Relaxed structures: MnZrO3

One point defect at a time was put into MnZrO3: Mn vacancy; Zr-on-Mn antisite; He interstitial. The perfect cell has 40 atoms. Its lattice was held, and the atoms relaxed.

MnZrO3 (R3c), spin-polarized, relaxed in r2SCAN (VASP):
{"group": "R3c", "cell": {"a": 5.391, "c": 14.448}, "sites": [["Mn", "6a", 0, 0, 0.3622], ["O", "18b", 0.0192, 0.311, 0.2471], ["Zr", "6a", 0, 0, 0.1465]]}

MnZrO3 (R3c), spin-polarized, relaxed in PBEsol (VASP):
{"group": "R3c", "cell": {"a": 5.337, "c": 14.405}, "sites": [["Mn", "6a", 0, 0, 0.139], ["O", "18b", 0.0373, 0.357, 0.9193], ["Zr", "6a", 0, 0, 0.353]]}

A neutral Mn vacancy in MnZrO3 (R3c), 40-atom cell, spin-polarized, relaxed in r2SCAN (VASP):
39
Lattice="-3.1338 -5.3909 4.8023 -6.2034 0 -4.8438 3.1338 -5.3909 -4.8023" pbc="T T T"
Mn -3.854 -6.821 -6.816
O -2.15 -5.832 -6.064
O -3.974 -3.274 -6.106
Zr -2.334 -4.047 -5.106
Mn -5.403 -9.412 -4.632
Mn -0.702 -6.686 -4.398
Mn -5.424 -4.004 -4.393
O -2.327 -7.774 -3.716
O -3.69 -4.958 -3.679
O 2.368 -4.971 -3.746
O -0.86 -4.736 -3.659
O -2.454 -2.383 -3.666
O -5.531 -7.471 -3.635
O -5.572 -2.066 -3.619
Zr -3.787 -6.809 -2.751
Zr 0.817 -3.999 -2.738
Zr -3.865 -1.25 -2.677
Mn -6.905 -6.702 -1.992
Mn -2.341 -3.986 -2.027
O -2.36 -5.99 -1.336
O 0.708 -5.679 -1.31
O -4.066 -3.031 -1.313
O -5.161 -5.874 -1.163
O -7.139 -3.414 -1.19
O -0.548 -3.162 -1.244
O -2.488 -0.807 -1.182
O -0.35 -8.572 -1.084
O -4.047 -8.173 -1.096
Zr -0.759 -6.71 -0.3
Zr -0.772 -1.349 -0.304
Zr -5.416 -4.029 -0.194
Mn -3.938 -6.768 0.188
O -2.307 -7.57 1.046
O -3.942 -5.034 1.036
O -7.07 -4.887 1.028
O -0.857 -5.119 1.186
O -2.137 -2.281 1.211
Zr -2.44 -4.115 2.074
O -2.43 -5.725 3.502

A neutral Mn vacancy in MnZrO3 (R3c), 40-atom cell, spin-polarized, relaxed in PBEsol (VASP):
39
Lattice="-3.1029 -5.3374 4.7879 -6.1417 0 -4.829 3.1029 -5.3374 -4.7879" pbc="T T T"
Mn -3.819 -6.77 -6.805
O -3.939 -3.213 -6.09
O -2.159 -5.798 -6.048
Zr -2.315 -4.015 -5.083
Mn -5.347 -9.308 -4.623
Mn -0.679 -6.625 -4.384
Mn -5.377 -3.958 -4.393
O -2.281 -7.686 -3.695
O -3.686 -4.892 -3.67
O 2.37 -4.903 -3.749
O -0.853 -4.714 -3.652
O -5.496 -7.392 -3.615
O -2.415 -2.377 -3.635
O -5.526 -2.069 -3.598
Zr -3.751 -6.735 -2.73
Zr 0.815 -3.962 -2.724
Zr -3.825 -1.24 -2.655
Mn -6.823 -6.641 -2.014
Mn -2.316 -3.935 -2.034
O -2.334 -5.889 -1.346
O 0.729 -5.633 -1.319
O -4.005 -3.014 -1.311
O -7.079 -3.362 -1.173
O -0.555 -3.146 -1.241
O -2.471 -0.781 -1.162
O -0.366 -8.488 -1.092
O -3.998 -8.108 -1.103
O -5.126 -5.834 -1.149
Zr -0.756 -6.635 -0.299
Zr -0.751 -1.332 -0.295
Zr -5.36 -3.99 -0.177
Mn -3.909 -6.708 0.182
O -2.305 -7.492 1.023
O -3.912 -4.994 1.046
O -7 -4.836 1.033
O -0.828 -5.053 1.182
O -2.117 -2.238 1.214
Zr -2.421 -4.072 2.08
O -2.374 -5.697 3.473

A neutral Zr-on-Mn antisite in MnZrO3 (R3c), 40-atom cell, spin-polarized, relaxed in r2SCAN (VASP):
{"group": "R3", "cell": {"a": 10.782, "c": 14.448}, "sites": [["Mn", "3a", 0, 0, 0.6106], ["Mn", "9b", 0, 0.5009, 0.6105], ["Mn", "9b", 0.0027, 0.5006, 0.1125], ["O", "9b", 0.0176, 0.8394, 0.8308], ["O", "9b", 0.0201, 0.6776, 0.3304], ["O", "9b", 0.0208, 0.3412, 0.8321], ["O", "9b", 0.0208, 0.1781, 0.3307], ["O", "9b", 0.1556, 0.1454, 0.4969], ["O", "9b", 0.1572, 0.0081, 0.9989], ["O", "9b", 0.1594, 0.6767, 0.83], ["O", "9b", 0.1602, 0.4799, 0.3308], ["Zr", "3a", 0, 0, 0.1003], ["Zr", "3a", 0, 0, 0.3959], ["Zr", "3a", 0, 0, 0.8953], ["Zr", "9b", 0.0059, 0.5038, 0.3976], ["Zr", "9b", 0.1666, 0.3349, 0.2314]]}

A neutral Zr-on-Mn antisite in MnZrO3 (R3c), 40-atom cell, spin-polarized, relaxed in PBEsol (VASP):
{"group": "R3", "cell": {"a": 10.675, "c": 14.405}, "sites": [["Mn", "3a", 0, 0, 0.6094], ["Mn", "9b", 0.0033, 0.5007, 0.6096], ["Mn", "9b", 0.0043, 0.5, 0.1116], ["O", "9b", 0.0138, 0.8363, 0.83], ["O", "9b", 0.0164, 0.6778, 0.33], ["O", "9b", 0.0188, 0.179, 0.3308], ["O", "9b", 0.0198, 0.3396, 0.8323], ["O", "9b", 0.1546, 0.1475, 0.4971], ["O", "9b", 0.1554, 0.009, 0.0001], ["O", "9b", 0.1616, 0.6768, 0.83], ["O", "9b", 0.163, 0.4818, 0.3308], ["Zr", "3a", 0, 0, 0.1017], ["Zr", "3a", 0, 0, 0.3959], ["Zr", "3a", 0, 0, 0.8949], ["Zr", "9b", 0.0078, 0.5055, 0.3981], ["Zr", "9b", 0.1677, 0.3355, 0.2323]]}

A neutral He interstitial in MnZrO3 (R3c), 40-atom cell, spin-polarized, relaxed in r2SCAN (VASP):
{"group": "R3", "cell": {"a": 10.782, "c": 14.448}, "sites": [["He", "3a", 0, 0, 0.2449], ["Mn", "3a", 0, 0, 0.1017], ["Mn", "3a", 0, 0, 0.6144], ["Mn", "9b", 0.0011, 0.503, 0.1129], ["Mn", "9b", 0.1652, 0.8316, 0.9458], ["O", "9b", 0.0191, 0.1775, 0.8293], ["O", "9b", 0.0194, 0.3411, 0.3299], ["O", "9b", 0.0217, 0.8399, 0.3354], ["O", "9b", 0.0243, 0.6799, 0.832], ["O", "9b", 0.1545, 0.4795, 0.8284], ["O", "9b", 0.1549, 0.0094, 0.499], ["O", "9b", 0.156, 0.1448, 0.9953], ["O", "9b", 0.1568, 0.6768, 0.3312], ["Zr", "3a", 0, 0, 0.4], ["Zr", "3a", 0, 0, 0.8932], ["Zr", "9b", 0.0001, 0.4998, 0.8976], ["Zr", "9b", 0.165, 0.3335, 0.7298]]}

A neutral He interstitial in MnZrO3 (R3c), 40-atom cell, spin-polarized, relaxed in PBEsol (VASP):
{"group": "R3", "cell": {"a": 10.675, "c": 14.405}, "sites": [["He", "3a", 0, 0, 0.2466], ["Mn", "3a", 0, 0, 0.1008], ["Mn", "3a", 0, 0, 0.6132], ["Mn", "9b", 0.0011, 0.5033, 0.1119], ["Mn", "9b", 0.1651, 0.8315, 0.9448], ["O", "9b", 0.0168, 0.1782, 0.8294], ["O", "9b", 0.0172, 0.3381, 0.33], ["O", "9b", 0.0197, 0.8368, 0.3357], ["O", "9b", 0.0226, 0.6808, 0.8323], ["O", "9b", 0.1542, 0.0065, 0.499], ["O", "9b", 0.1554, 0.1467, 0.9954], ["O", "9b", 0.1571, 0.482, 0.8283], ["O", "9b", 0.1596, 0.6774, 0.3313], ["Zr", "3a", 0, 0, 0.4003], ["Zr", "3a", 0, 0, 0.8936], ["Zr", "9b", 0.1649, 0.3336, 0.7303], ["Zr", "9b", 0.1664, 0.3334, 0.2314]]}
